Relaxed structures: NbSi7C8

In NbSi7C8, every Nb atom was replaced by Ge, Hf or Pb. Each began in the structure of NbSi7C8, and the atoms and the lattice relaxed within its symmetry.

HfSi7C8 (P3m1), unstable to distortion according to a learned potential, relaxed in PBEsol (VASP):
{"group": "P3m1", "cell": {"a": 3.123, "c": 20.751}, "sites": [["C", "1a", 0, 0, 0.0064], ["C", "1a", 0, 0, 0.2485], ["C", "1a", 0, 0, 0.4905], ["C", "1a", 0, 0, 0.7653], ["C", "1b", "1/3", "2/3", 0.1271], ["C", "1b", "1/3", "2/3", 0.611], ["C", "1c", "2/3", "1/3", 0.3693], ["C", "1c", "2/3", "1/3", 0.8849], ["Hf", "1b", "1/3", "2/3", 0.7172], ["Si", "1a", 0, 0, 0.0978], ["Si", "1a", 0, 0, 0.34], ["Si", "1a", 0, 0, 0.5824], ["Si", "1a", 0, 0, 0.8553], ["Si", "1b", "1/3", "2/3", 0.2188], ["Si", "1c", "2/3", "1/3", 0.461], ["Si", "1c", "2/3", "1/3", 0.9765]]}
